Magnetic moments of KCrGe3O8 (P-1)

The starting structure is that of KAlSi3O8 (P-1), with Al replaced by Cr, and Si replaced by Ge.

Method
VASP relaxed the atoms and the lattice in PBE+U, with PBE PAW potentials (O, K_sv, Cr_pv, Ge_d), a 520 eV cutoff, Gaussian smearing of 0.05 eV, U = 3.7 eV on Cr d and 4×4×4 k-points along the computed cell's own vectors. r2SCAN was run once at that geometry, with no U, from the same starting spins. Its potential for Cr has the 3p shell in the core. The spins are collinear and spin–orbit coupling is left out, so no moment has an orbital part. An atom's moment is the part within a sphere round it, so the atoms' moments needn't add up to the cell's. In a test, such moments on V to Ni lay typically 0.2 to 0.4 μB from measured ordered moments. In a test, a search of spin orders like the one below ended with antiparallel spins for three in four known antiferromagnets, and with parallel ones for seven in eight ferromagnets.

Computing times, on virtual CPUs of a shared Intel Xeon server
Method | k-points | Work | Runs | Total CPU time
PBE+U (VASP) | 4×4×4 | 1 cell of 26 atoms, relaxed | 5 | 5.3 h
r2SCAN (VASP) | 4×4×4 | 1 cell of 26 atoms, fixed geometry | 1 | 3.5 h
A total includes any relaxation, mostly from another method's geometry, and further runs for band edges, spin states, other properties or references, whose cells and meshes can differ.

The atoms moved far, or the cell changed much in shape, as it relaxed. So its bonds may not be those of the starting structure. The PBE+U formation energy is against the pure elements, each relaxed by the same method but with no U on Cr. It includes the fitted corrections of Wang et al. (2021) that the Materials Project uses: −0.687 eV for each O and −1.999 eV for each Cr. In a test on known compounds, such values lay typically 0.05 eV per atom from measured enthalpies, and over 0.18 in one case of ten. It doesn't show whether the crystal is stable against other compounds.

Results
Property | Method and value
Net spin moment of the 26-atom cell | PBE+U gives 6.00 μB, r2SCAN gives 6.00 μB
Formation energy | PBE+U gives −2.141 eV/atom
Volume | PBE+U gives 14.38 Å³ per atom

In PBE+U the state given has parallel spins, and a gap at the computed k-points. Its spins started with sizes of 4 μB on Cr. The crystal was first relaxed from a start with parallel spins, and one other pattern of signs was then tried at that geometry. The first state is the one given. The other had antiparallel spins that cancel, and lay within 1 meV per atom of Cr of it, above or below. So small a difference leaves the true order open. The relaxation kept the symmetry of the atoms and their starting spins. Any distortions of under 0.02 Å were then averaged out.

Structure
The crystal is triclinic (P-1). Its 26-atom cell in POSCAR format:
KCrGe3O8
1.0
7.7767 -0.5011 0.1633
-2.4262 7.8084 -0.4701
-1.7195 -4.0356 6.4725
O K Cr Ge
16 2 2 6
Direct
0.0461 0.1382 0.8351
0.9539 0.8618 0.1649
0.7319 0.354 0.3593
0.2681 0.646 0.6407
0.9014 0.4445 0.0976
0.0986 0.5555 0.9024
0.7838 0.0771 0.4532
0.2162 0.9229 0.5468
0.6649 0.3194 0.6904
0.3351 0.6806 0.3096
0.6999 0.6539 0.3133
0.3001 0.3461 0.6867
0.651 0.9994 0.762
0.349 0.0006 0.238
0.5621 0.7848 0.025
0.4379 0.2152 0.975
0.8337 0.7338 0.7493
0.1663 0.2662 0.2507
0.86 0.2491 0.7913
0.14 0.7509 0.2087
0.7506 0.8308 0.2348
0.2494 0.1692 0.7652
0.691 0.402 0.1628
0.309 0.598 0.8372
0.6004 0.1681 0.4149
0.3996 0.8319 0.5851

Spin moments in μB, in the same order of atoms:
PBE+U: 0.00 0.00 0.00 0.00 −0.03 −0.03 −0.01 −0.01 −0.01 −0.01 0.00 0.00 −0.02 −0.02 0.00 0.00 0.00 0.00 2.93 2.93 0.00 0.00 0.00 0.00 0.01 0.01
r2SCAN: 0.02 0.02 0.00 0.00 −0.01 −0.01 0.00 0.00 0.01 0.01 0.00 0.00 0.00 0.00 0.00 0.00 0.00 0.00 2.87 2.87 0.00 0.00 0.01 0.01 0.01 0.01